Relaxed structures: MnAlGe

The outermost plane of Mn on both faces of a (100) film of MnAlGe was replaced by Cr, Fe or Hf. The film has 12 atoms in its cell. They relaxed, at the in-plane lattice that an earlier step gave it.

A (100) film of MnAlGe, about 8 Å thick, spin-polarized, relaxed in PBEsol (GPAW):
12
Lattice="3.847 0 0 0 5.8351 0 0 0 18.7704" pbc="T T F"
Ge 0 1.455 6.331
Al 0 4.073 6.431
Mn 1.924 5.811 6.585
Al 1.924 1.735 8.34
Ge 1.924 4.199 8.421
Mn 0 5.819 8.491
Mn 1.924 0.016 10.28
Ge 0 1.636 10.349
Al 0 4.101 10.431
Mn 0 0.025 12.185
Al 1.924 1.762 12.34
Ge 1.924 4.381 12.439

A (100) film of MnAlGe, about 8 Å thick, spin-polarized, relaxed in RPBE (SIESTA):
12
Lattice="3.847 0 0 0 5.8351 0 0 0 18.7704" pbc="T T F"
Ge 0 1.42 6.099
Al 0 3.974 6.424
Mn 1.924 5.723 6.41
Al 1.924 1.692 8.208
Ge 1.924 4.144 8.425
Mn 0 5.81 8.452
Mn 1.924 0.025 10.319
Ge 0 1.691 10.345
Al 0 4.143 10.562
Al 1.924 1.861 12.347
Mn 0 0.112 12.361
Ge 1.924 4.415 12.672

A (100) film of MnAlGe, about 8 Å thick, with Cr for the outermost Mn, spin-polarized, relaxed in PBEsol (GPAW):
12
Lattice="3.847 0 0 0 5.8351 0 0 0 19.0835" pbc="T T F"
Ge 0 1.444 6.496
Cr 1.924 5.77 6.627
Al 0 3.997 6.708
Al 1.924 1.722 8.452
Ge 1.924 4.203 8.599
Mn 0 5.811 8.648
Mn 1.924 0.024 10.436
Ge 0 1.632 10.484
Al 0 4.113 10.631
Al 1.924 1.838 12.376
Cr 0 0.065 12.457
Ge 1.924 4.391 12.587

A (100) film of MnAlGe, about 8 Å thick, with Cr for the outermost Mn, spin-polarized, relaxed in RPBE (SIESTA):
12
Lattice="3.847 0 0 0 5.8351 0 0 0 19.0835" pbc="T T F"
Ge 0 1.429 6.248
Cr 1.924 5.688 6.499
Al 0 3.894 6.782
Al 1.924 1.687 8.303
Mn 0 5.799 8.597
Ge 1.924 4.146 8.663
Ge 0 1.69 10.42
Mn 1.924 0.036 10.486
Al 0 4.148 10.78
Al 1.924 1.941 12.302
Cr 0 0.147 12.584
Ge 1.924 4.406 12.835

A (100) film of MnAlGe, about 8 Å thick, with Fe for the outermost Mn, spin-polarized, relaxed in PBEsol (GPAW):
12
Lattice="3.847 0 0 0 5.8351 0 0 0 19.0835" pbc="T T F"
Ge 0 1.426 6.475
Al 0 4.067 6.603
Fe 1.924 5.801 6.868
Al 1.924 1.736 8.48
Ge 1.924 4.186 8.611
Mn 0 5.808 8.627
Mn 1.924 0.028 10.457
Ge 0 1.649 10.473
Al 0 4.099 10.603
Fe 0 0.034 12.216
Al 1.924 1.768 12.48
Ge 1.924 4.41 12.609

A (100) film of MnAlGe, about 8 Å thick, with Fe for the outermost Mn, spin-polarized, relaxed in RPBE (SIESTA):
12
Lattice="3.847 0 0 0 5.8351 0 0 0 19.0835" pbc="T T F"
Ge 0 1.436 6.285
Al 0 4.055 6.478
Fe 1.924 5.768 6.735
Al 1.924 1.705 8.41
Ge 1.924 4.14 8.582
Mn 0 5.81 8.592
Mn 1.924 0.025 10.491
Ge 0 1.695 10.502
Al 0 4.13 10.674
Fe 0 0.067 12.349
Al 1.924 1.78 12.605
Ge 1.924 4.399 12.798

A (100) film of MnAlGe, about 8 Å thick, with Hf for the outermost Mn, spin-polarized, relaxed in PBEsol (GPAW):
12
Lattice="3.847 0 0 0 5.8351 0 0 0 19.0835" pbc="T T F"
Hf 1.924 5.735 6.244
Ge 0 1.554 6.576
Al 0 3.935 6.756
Al 1.924 1.724 8.49
Ge 1.924 4.22 8.565
Mn 0 5.816 8.616
Mn 1.924 0.019 10.467
Ge 0 1.615 10.518
Al 0 4.111 10.593
Al 1.924 1.9 12.328
Ge 1.924 4.281 12.507
Hf 0 0.1 12.84

A (100) film of MnAlGe, about 8 Å thick, with Hf for the outermost Mn, spin-polarized, relaxed in RPBE (SIESTA):
12
Lattice="3.847 0 0 0 5.8351 0 0 0 19.0835" pbc="T T F"
Ge 0 1.499 6.201
Hf 1.924 5.568 6.166
Al 0 3.805 6.889
Al 1.924 1.678 8.28
Mn 0 5.815 8.542
Ge 1.924 4.146 8.654
Ge 0 1.69 10.43
Mn 1.924 0.021 10.542
Al 0 4.157 10.804
Al 1.924 2.03 12.195
Hf 0 0.267 12.917
Ge 1.924 4.336 12.883
